Relaxed structures: K2NaTiOF5

One point defect at a time was put into K2NaTiOF5: K vacancy; Na-on-K antisite. The perfect cell has 30 atoms. Its lattice was held, and the atoms relaxed.

K2NaTiOF5 (I4mm), relaxed in PBEsol (our DFT code):
{"group": "I4mm", "cell": {"a": 5.868, "c": 8.385}, "sites": [["F", "2a", 0, 0, 0.4842], ["F", "8c", 0.2308, 0.2308, 0.2597], ["K", "4b", 0, 0.5, 0.494], ["Na", "2a", 0, 0, 0.752], ["O", "2a", 0, 0, 0.0309], ["Ti", "2a", 0, 0, 0.2336]]}

K2NaTiOF5 (I4mm), relaxed in vdW-DF3-opt2 (Quantum ESPRESSO):
{"group": "I4mm", "cell": {"a": 5.87, "c": 8.378}, "sites": [["F", "2a", 0, 0, 0.4849], ["F", "8c", 0.2318, 0.2318, 0.2593], ["K", "4b", 0, 0.5, 0.4953], ["Na", "2a", 0, 0, 0.7519], ["O", "2a", 0, 0, 0.0296], ["Ti", "2a", 0, 0, 0.2332]]}

A neutral K vacancy in K2NaTiOF5 (I4mm), 30-atom cell, spin-polarized, relaxed in PBEsol (our DFT code):
29
Lattice="-5.8678 0 0 0 -5.8678 0 2.9339 -2.9339 12.5769" pbc="T T T"
K -2.934 -5.868 0.035
F -2.934 -2.934 0.214
Na 0 -5.868 2.033
F -4.241 -4.315 2.127
F -1.627 -4.315 2.127
F -4.241 -1.553 2.127
F -1.627 -1.553 2.127
Ti -2.934 -2.934 2.15
O -2.934 -2.934 3.958
K -2.934 -5.868 4.226
K 0 -2.934 4.158
F 0 -5.868 4.323
F -1.355 -7.223 6.201
F 1.355 -7.223 6.201
F -1.355 -4.513 6.201
F 1.355 -4.513 6.201
Na -2.934 -2.934 6.276
Ti 0 -5.868 6.412
O 0 -5.868 8.119
K 0 -2.934 8.395
K -2.934 -5.868 8.479
F -2.934 -2.934 8.492
F -1.571 -7.484 10.343
F 1.571 -7.484 10.343
F -1.571 -4.251 10.343
F 1.571 -4.251 10.343
Na 0 -5.868 10.539
Ti -2.934 -2.934 10.545
O -2.934 -2.934 12.299

A neutral K vacancy in K2NaTiOF5 (I4mm), 30-atom cell, spin-polarized, relaxed in r2SCAN (our DFT code):
29
Lattice="-5.855 0 0 0 -5.855 0 2.9275 -2.9275 12.5342" pbc="T T T"
F -2.927 -2.927 0.181
Na 0 -5.855 1.994
Ti -2.927 -2.927 2.034
F -4.214 -4.286 2.161
F -1.641 -4.286 2.161
F -4.214 -1.569 2.161
F -1.641 -1.569 2.161
O -2.927 -2.927 3.99
F 0 -5.855 4.241
K 0 -2.927 4.202
K -2.927 -5.855 4.26
F -1.359 -7.212 6.114
F 1.359 -7.212 6.114
F -1.359 -4.498 6.114
F 1.359 -4.498 6.114
Na -2.927 -2.927 6.345
Ti 0 -5.855 6.359
O 0 -5.855 8.048
K 0 -2.927 8.431
F -2.927 -2.927 8.481
K -2.927 -5.855 8.552
F -1.533 -7.464 10.341
F 1.533 -7.464 10.341
F -1.533 -4.246 10.341
F 1.533 -4.246 10.341
Na 0 -5.855 10.418
Ti -2.927 -2.927 10.617
O -2.927 -2.927 12.297
K 0 -2.927 12.363

A neutral Na-on-K antisite in K2NaTiOF5 (I4mm), 30-atom cell, relaxed in PBEsol (our DFT code):
30
Lattice="-5.8678 0 0 0 -5.8678 0 2.9339 -2.9339 12.5769" pbc="T T T"
F -2.934 -2.934 0.119
Na 0 -2.934 0.408
F -4.316 -4.263 1.961
F -1.552 -4.263 1.961
F -4.316 -1.604 1.961
F -1.552 -1.604 1.961
Na 0 -5.868 2.068
Ti -2.934 -2.934 2.192
O -2.934 -2.934 3.894
K -2.934 -5.868 4.268
F 0 -5.868 4.303
K 0 -2.934 4.267
F -1.353 -7.222 6.186
F 1.353 -7.222 6.186
F -1.353 -4.514 6.186
F 1.353 -4.514 6.186
Na -2.934 -2.934 6.275
Ti 0 -5.868 6.418
O 0 -5.868 8.115
K -2.934 -5.868 8.498
F -2.934 -2.934 8.515
K 0 -2.934 8.46
F -1.572 -7.46 10.397
F 1.572 -7.46 10.397
F -1.572 -4.276 10.397
F 1.572 -4.276 10.397
Na 0 -5.868 10.473
Ti -2.934 -2.934 10.633
O -2.934 -2.934 12.333
K 0 -2.934 12.552

A neutral Na-on-K antisite in K2NaTiOF5 (I4mm), 30-atom cell, relaxed in vdW-DF3-opt2 (Quantum ESPRESSO):
30
Lattice="-5.8698 0 0 0 -5.8698 0 2.9349 -2.9349 12.5669" pbc="T T T"
F -2.935 -2.935 0.115
Na 0 -2.935 0.353
F -4.32 -4.273 1.967
F -1.549 -4.273 1.967
F -4.32 -1.596 1.967
F -1.549 -1.596 1.967
Na 0 -5.87 2.071
Ti -2.935 -2.935 2.198
O -2.935 -2.935 3.906
K -2.935 -5.87 4.245
K 0 -2.935 4.248
F 0 -5.87 4.297
F -1.36 -7.23 6.188
F 1.36 -7.23 6.188
F -1.36 -4.509 6.188
F 1.36 -4.509 6.188
Na -2.935 -2.935 6.269
Ti 0 -5.87 6.418
O 0 -5.87 8.122
K 0 -2.935 8.437
K -2.935 -5.87 8.468
F -2.935 -2.935 8.504
F -1.567 -7.455 10.393
F 1.567 -7.455 10.393
F -1.567 -4.285 10.393
F 1.567 -4.285 10.393
Na 0 -5.87 10.463
Ti -2.935 -2.935 10.628
O -2.935 -2.935 12.335
K 0 -2.935 12.546

A neutral Na-on-K antisite in K2NaTiOF5 (I4mm), 30-atom cell, relaxed in r2SCAN (our DFT code):
30
Lattice="-5.855 0 0 0 -5.855 0 2.9275 -2.9275 12.5342" pbc="T T T"
F -2.927 -2.927 0.115
Na 0 -2.927 0.409
F -4.313 -4.258 1.958
F -1.542 -4.258 1.958
F -4.313 -1.597 1.958
F -1.542 -1.597 1.958
Na 0 -5.855 2.061
Ti -2.927 -2.927 2.188
O -2.927 -2.927 3.885
K -2.927 -5.855 4.238
K 0 -2.927 4.24
F 0 -5.855 4.283
F -1.355 -7.211 6.169
F 1.355 -7.211 6.169
F -1.355 -4.499 6.169
F 1.355 -4.499 6.169
Na -2.927 -2.927 6.254
Ti 0 -5.855 6.401
O 0 -5.855 8.093
K 0 -2.927 8.418
K -2.927 -5.855 8.454
F -2.927 -2.927 8.482
F -1.563 -7.439 10.366
F 1.563 -7.439 10.366
Na 0 -5.855 10.437
F -1.563 -4.271 10.366
F 1.563 -4.271 10.366
Ti -2.927 -2.927 10.602
O -2.927 -2.927 12.298
K 0 -2.927 12.502
